Relaxed structures: KLiPdCl6

In KLiPdCl6, one Cl atom in 36 was replaced by F, Se or Br. All runs used one cell of 54 atoms, in which the atoms and the lattice relaxed.

KLiPdCl6 (P312), relaxed in HSE06:
{"group": "P312", "cell": {"a": 6.385, "c": 6.963}, "sites": [["Cl", "6l", 0.3801, 0.0282, 0.6917], ["K", "1a", 0, 0, 0], ["Li", "1d", "1/3", "2/3", 0.5], ["Pd", "1f", "2/3", "1/3", 0.5]]}

KLiPdCl6 (P312), relaxed in r2SCAN+rVV10:
{"group": "P312", "cell": {"a": 6.263, "c": 6.835}, "sites": [["Cl", "6l", 0.3739, 0.0211, 0.6974], ["K", "1a", 0, 0, 0], ["Li", "1d", "1/3", "2/3", 0.5], ["Pd", "1f", "2/3", "1/3", 0.5]]}

F substituting for Cl in KLiPdCl6 (P312), 1 in 36, relaxed in HSE06:
54
Lattice="0.0077 -10.9449 0.0169 9.5922 5.4658 0.0178 -3.1636 5.4531 13.8557" pbc="T T T"
Cl 4.063 0.208 1.989
Cl 1.265 -9.066 2.181
Cl 7.198 -5.35 2.207
Cl 4.467 -3.523 2.187
Cl 7.424 -2.077 2.196
Cl 0.953 -1.987 2.232
Cl 0.951 -5.283 2.295
Cl 7.704 1.854 2.276
Cl 4.082 3.451 2.346
Pd 6.348 -3.642 3.523
Pd 3.159 1.721 3.465
Li -0.045 -7.324 3.552
Pd 0.007 -3.604 3.586
Li 3.098 -1.525 3.583
Li 6.384 3.63 3.588
F 2.491 0.1 4.427
Cl 5.329 -2.021 4.823
Cl 5.041 1.756 4.799
Cl 5.46 5.636 4.844
Cl -0.761 -5.319 4.943
Cl 8.225 -3.562 4.891
Cl 1.887 -3.362 4.922
Cl -1.092 -2.05 4.909
Cl 2.059 3.071 4.996
K 0.796 0.01 6.453
K 3.122 -5.487 6.918
K 6.47 -0.054 6.994
Cl 4.587 -3.593 9.034
Cl 4.043 0.094 9
Cl 4.243 3.359 8.991
Cl 7.386 5.645 9.045
Cl 0.892 -5.362 9.093
Cl -1.841 -3.578 9.07
Cl 1.059 -2.081 9.061
Cl 1.301 1.858 9.059
Cl 7.472 8.889 9.112
Li 6.467 3.655 10.311
Pd 0.04 -3.662 10.413
Li 3.228 -1.89 10.377
Pd 3.22 1.79 10.354
Li 0.021 3.613 10.41
Pd 6.442 7.264 10.389
Cl -1.001 -2.074 11.732
Cl 2.39 0.116 11.721
Cl 5.134 1.9 11.657
Cl 2.211 3.377 11.699
Cl 5.584 5.543 11.676
Cl 5.334 8.809 11.737
Cl 1.928 -3.557 11.75
Cl -1.298 1.915 11.759
Cl -0.82 5.61 11.755
K 6.351 -0.024 13.84
K 3.331 5.445 13.822
K 0.049 0.004 13.858

F substituting for Cl in KLiPdCl6 (P312), 1 in 36, relaxed in PBEsol:
54
Lattice="0.0056 -10.7377 0.0175 9.4076 5.364 0.0187 -3.0995 5.3484 13.7903" pbc="T T T"
Cl 4 0.173 1.978
Cl 1.21 -8.888 2.157
Cl 7.058 -5.282 2.187
Cl 4.333 -3.451 2.181
Cl 7.293 -2.014 2.171
Cl 0.951 -1.924 2.205
Cl 0.951 -5.217 2.273
Cl 7.522 1.815 2.253
Cl 4.027 3.425 2.328
Pd 3.1 1.691 3.449
Li -0.03 -7.184 3.524
Pd 6.223 -3.573 3.509
Li 3.052 -1.529 3.547
Pd 0.008 -3.538 3.566
Li 6.248 3.546 3.568
F 2.424 0.077 4.425
Cl 5.209 -1.953 4.814
Cl 4.973 1.728 4.797
Cl 5.351 5.501 4.844
Cl -0.749 -5.254 4.925
Cl 8.097 -3.489 4.876
Cl 1.884 -3.296 4.907
Cl -1.092 -1.994 4.896
Cl 1.994 3.035 4.98
K 0.777 0.01 6.436
K 3.057 -5.383 6.884
K 6.351 -0.054 6.956
Cl 4.181 3.325 8.936
Cl 0.897 -5.286 9.045
Cl -1.838 -3.52 9.013
Cl 4.472 -3.519 8.978
Cl 1.047 -2.009 9.01
Cl 3.985 0.066 8.95
Cl 1.245 1.822 9.013
Cl 7.275 5.519 8.994
Cl 7.351 8.762 9.072
Li 6.337 3.584 10.249
Li 3.163 -1.85 10.317
Pd 3.165 1.758 10.308
Pd 6.322 7.133 10.344
Pd 0.035 -3.593 10.366
Li 0.032 3.544 10.366
Cl 5.073 1.875 11.616
Cl 5.467 5.41 11.627
Cl 1.919 -3.473 11.707
Cl -1.021 -2.012 11.683
Cl 2.343 0.085 11.682
Cl -1.243 1.891 11.724
Cl 2.153 3.339 11.657
Cl -0.805 5.473 11.717
Cl 5.206 8.664 11.694
K 0.053 -0.007 13.792
K 6.229 -0.021 13.778
K 3.266 5.349 13.755

F substituting for Cl in KLiPdCl6 (P312), 1 in 36, relaxed in r2SCAN+rVV10:
54
Lattice="-0.0113 -10.7488 0.0196 9.4273 5.3844 0.0194 -3.0916 5.3459 13.5025" pbc="T T T"
K 3.153 -5.361 0.02
Cl 4.001 0.181 1.866
Cl 1.186 -8.876 2.072
Cl 7.058 -5.282 2.129
Cl 4.328 -3.435 2.116
Cl 7.307 -1.992 2.136
Cl 0.971 -5.208 2.248
Cl 0.94 -1.901 2.152
Cl 7.534 1.821 2.208
Cl 4.044 3.443 2.246
Pd 3.105 1.694 3.362
Li -0.04 -7.192 3.491
Pd 6.221 -3.568 3.467
Pd 0.006 -3.518 3.537
Li 3.07 -1.531 3.456
Li 6.251 3.56 3.511
F 2.435 0.069 4.318
Cl 4.983 1.728 4.723
Cl 5.19 -1.943 4.773
Cl 5.353 5.507 4.799
Cl -0.72 -5.252 4.917
Cl 8.097 -3.491 4.853
Cl 1.883 -3.222 4.889
Cl 1.997 3.012 4.932
Cl 8.299 3.405 4.89
K 0.808 -0.01 6.324
K 3.005 -5.395 6.72
K 6.343 -0.03 6.812
Cl 4.49 -3.506 8.692
Cl 3.956 0.056 8.694
Cl 4.187 3.324 8.688
Cl 7.318 5.517 8.706
Cl -1.839 -3.529 8.781
Cl 1.053 -2.022 8.784
Cl 1.224 1.839 8.802
Cl -2.012 3.391 8.798
Cl 0.893 -5.311 8.85
Li 6.355 3.593 9.993
Li 3.172 -1.867 10.087
Pd 3.166 1.757 10.081
Pd 6.36 7.135 10.075
Pd 0.028 -3.598 10.16
Li 0.037 3.548 10.178
Cl 5.101 1.871 11.375
Cl 5.472 5.407 11.352
Cl 5.244 8.676 11.439
Cl 1.922 -3.472 11.511
Cl -1.036 -1.998 11.467
Cl 2.353 0.076 11.472
Cl -1.232 1.859 11.487
Cl 2.172 3.341 11.465
Cl -0.81 5.478 11.523
K 6.212 -0.019 13.502
K 3.324 5.362 13.476

Br substituting for Cl in KLiPdCl6 (P312), 1 in 36, relaxed in HSE06:
54
Lattice="0.0004 -11.1047 -0.0044 9.5777 5.552 -0.0513 -3.2721 5.5582 13.9649" pbc="T T T"
K 0.034 0.008 0.005
K 6.349 -0.002 -0.018
Cl 0.836 -5.403 2.116
Cl 7.283 -5.393 2.108
Cl 4.522 -3.617 2.098
Cl 1.062 -2.136 2.119
Cl 7.442 -2.115 2.1
Cl 7.696 1.965 2.083
Cl 4.271 3.439 2.062
Cl 1.315 -9.152 2.154
Cl 4.049 0.15 2.163
Pd 6.415 -3.705 3.434
Li 3.231 -1.929 3.421
Li 6.401 3.715 3.412
Li 0.025 -7.39 3.477
Pd 0.011 -3.708 3.461
Pd 3.223 1.884 3.466
Cl -0.856 -5.386 4.804
Cl 1.914 -3.634 4.781
Cl 8.299 -3.579 4.773
Cl -1.001 -2.114 4.803
Cl 5.372 -2.13 4.771
Cl 5.126 2.006 4.781
Cl 2.212 3.501 4.775
Cl 5.569 5.713 4.784
Br 2.354 0.15 4.954
K 6.326 0.008 6.924
K 3.179 5.557 6.967
K -0.227 -0.005 7.052
Cl 0.757 -5.378 9.096
Cl -1.987 -3.583 9.129
Cl 4.38 -3.583 9.127
Cl 0.935 -2.103 9.119
Cl 3.966 0.17 9.117
Cl 1.214 1.962 9.107
Cl 4.138 3.444 9.126
Cl 7.096 5.698 9.117
Cl 7.314 8.974 9.082
Pd 3.099 1.854 10.449
Li -0.086 3.707 10.445
Pd 6.281 7.409 10.446
Pd -0.088 -3.698 10.452
Li 3.1 -1.83 10.451
Li 6.281 3.698 10.462
Cl 1.805 -3.598 11.779
Cl -1.119 -2.121 11.802
Cl 2.246 0.161 11.778
Cl -1.389 1.962 11.802
Cl 4.988 1.962 11.787
Cl 2.064 3.442 11.783
Cl -0.937 5.707 11.78
Cl 5.437 5.736 11.807
Cl 5.276 9.012 11.778
K -0.09 -0.006 13.94

Br substituting for Cl in KLiPdCl6 (P312), 1 in 36, relaxed in PBEsol:
54
Lattice="0.0009 -10.8862 -0.001 9.3889 5.4424 -0.0523 -3.207 5.4446 13.9197" pbc="T T T"
K 0.033 0.01 0.007
K 6.228 -0.003 -0.018
Cl 1.254 -8.966 2.147
Cl 0.833 -5.33 2.107
Cl 7.161 -5.313 2.1
Cl 4.41 -3.547 2.08
Cl 1.048 -2.067 2.106
Cl 7.311 -2.046 2.09
Cl 3.981 0.119 2.143
Cl 7.503 1.929 2.077
Cl 4.198 3.394 2.057
Pd 6.289 -3.632 3.432
Li 3.163 -1.891 3.401
Li 6.276 3.649 3.408
Li 0.018 -7.246 3.475
Pd 0.007 -3.638 3.454
Pd 3.16 1.842 3.458
Cl -0.856 -5.31 4.804
Cl 1.909 -3.56 4.773
Cl 8.171 -3.511 4.772
Cl 5.235 -2.054 4.76
Cl -0.999 -2.042 4.796
Cl 5.061 1.964 4.773
Cl 2.147 3.459 4.767
Cl 5.438 5.57 4.778
Br 2.293 0.097 4.938
K 6.201 0.005 6.904
K 3.114 5.448 6.943
K -0.218 -0.006 7.031
Cl 7.191 8.821 9.04
Cl 0.761 -5.308 9.063
Cl -1.983 -3.51 9.096
Cl 4.261 -3.516 9.092
Cl 0.944 -2.041 9.081
Cl 3.903 0.133 9.075
Cl 1.161 1.925 9.069
Cl 4.078 3.402 9.086
Cl 6.969 5.55 9.077
Pd -0.084 -3.629 10.417
Li 3.043 -1.796 10.42
Pd 3.042 1.815 10.414
Li -0.084 3.632 10.411
Li 6.16 3.622 10.433
Pd 6.161 7.261 10.41
Cl 1.809 -3.532 11.746
Cl 2.183 0.128 11.747
Cl -0.934 5.564 11.75
Cl 5.158 8.864 11.744
Cl -1.106 -2.054 11.774
Cl -1.32 1.921 11.77
Cl 4.926 1.915 11.757
Cl 2.008 3.398 11.752
Cl 5.317 5.589 11.773
K -0.088 -0.01 13.899

Br substituting for Cl in KLiPdCl6 (P312), 1 in 36, relaxed in r2SCAN:
54
Lattice="-0.0018 -11.0023 -0.0047 9.4912 5.5028 -0.0534 -3.2445 5.5066 13.9271" pbc="T T T"
K 0.036 0.01 0.007
K 6.288 -0.003 -0.021
Cl 4.241 3.428 2.045
Cl 1.271 -9.07 2.138
Cl 0.841 -5.38 2.091
Cl 7.234 -5.358 2.082
Cl 4.459 -3.587 2.071
Cl 1.056 -2.091 2.099
Cl 7.381 -2.071 2.075
Cl 4.026 0.128 2.142
Cl 7.591 1.948 2.061
Pd 6.355 -3.669 3.429
Li 3.197 -1.91 3.406
Li 6.346 3.69 3.402
Li 0.018 -7.322 3.467
Pd 0.006 -3.68 3.45
Pd 3.194 1.866 3.463
Cl -0.873 -5.362 4.807
Cl 1.922 -3.605 4.778
Cl 8.255 -3.548 4.772
Cl -1.002 -2.07 4.804
Cl 5.303 -2.079 4.772
Cl 5.113 1.992 4.781
Cl 2.178 3.501 4.773
Cl 5.498 5.637 4.789
Br 2.316 0.118 4.962
K 6.265 0.009 6.903
K 3.151 5.509 6.947
K -0.23 -0.009 7.03
Cl 7.258 8.919 9.038
Cl 0.768 -5.351 9.051
Cl 4.304 -3.553 9.088
Cl -2.005 -3.548 9.086
Cl 0.943 -2.06 9.076
Cl 3.948 0.146 9.07
Cl 1.174 1.937 9.063
Cl 4.112 3.439 9.081
Cl 7.044 5.623 9.076
Pd -0.091 -3.664 10.418
Li 3.071 -1.81 10.424
Pd 3.071 1.836 10.418
Li -0.086 3.674 10.412
Li 6.222 3.667 10.437
Pd 6.223 7.344 10.419
Cl 1.816 -3.566 11.756
Cl -1.118 -2.076 11.787
Cl 2.201 0.139 11.762
Cl -1.344 1.945 11.787
Cl 4.97 1.941 11.771
Cl 2.03 3.434 11.764
Cl -0.947 5.632 11.763
Cl 5.368 5.662 11.794
Cl 5.216 8.96 11.764
K -0.094 -0.004 13.902

Br substituting for Cl in KLiPdCl6 (P312), 1 in 36, relaxed in r2SCAN+rVV10:
54
Lattice="0.0034 -10.9092 -0.0042 9.3925 5.4517 -0.0545 -3.217 5.461 13.6672" pbc="T T T"
K 0.047 0.009 0.003
K 6.213 -0.013 -0.025
Cl 0.829 -5.347 2.016
Cl 7.163 -5.331 2.008
Cl 4.402 -3.549 2.007
Cl 1.067 -2.07 2.03
Cl 7.323 -2.047 2.003
Cl 7.505 1.937 1.981
Cl 4.207 3.391 1.965
Cl 1.253 -8.994 2.079
Cl 3.988 0.104 2.087
Li 6.283 3.655 3.325
Li 0.026 -7.256 3.4
Pd 0.008 -3.648 3.379
Pd 6.299 -3.64 3.359
Li 3.164 -1.891 3.356
Pd 3.168 1.847 3.403
Cl -0.865 -5.328 4.737
Cl 1.916 -3.576 4.714
Cl 8.196 -3.511 4.702
Cl -1.003 -2.051 4.736
Cl 5.244 -2.066 4.714
Cl 5.082 1.987 4.722
Cl 2.15 3.484 4.704
Cl 5.452 5.569 4.719
Br 2.31 0.113 4.922
K 6.201 0.006 6.775
K 3.131 5.46 6.817
K -0.247 -0.015 6.895
Cl 0.753 -5.313 8.842
Cl 7.177 8.841 8.844
Cl -2.001 -3.5 8.893
Cl 4.24 -3.519 8.906
Cl 0.941 -2.029 8.881
Cl 3.908 0.128 8.883
Cl 1.149 1.923 8.858
Cl 4.074 3.411 8.888
Cl 6.95 5.561 8.89
Pd -0.09 -3.632 10.219
Li 3.035 -1.793 10.234
Pd 3.033 1.817 10.224
Li -0.091 3.642 10.2
Pd 6.146 7.28 10.232
Li 6.149 3.634 10.252
Cl 1.808 -3.534 11.561
Cl -1.123 -2.061 11.597
Cl 2.175 0.123 11.568
Cl -1.325 1.946 11.591
Cl 4.917 1.932 11.587
Cl 1.986 3.408 11.564
Cl -0.941 5.566 11.556
Cl 5.315 5.598 11.61
Cl 5.14 8.886 11.577
K -0.1 0.002 13.639
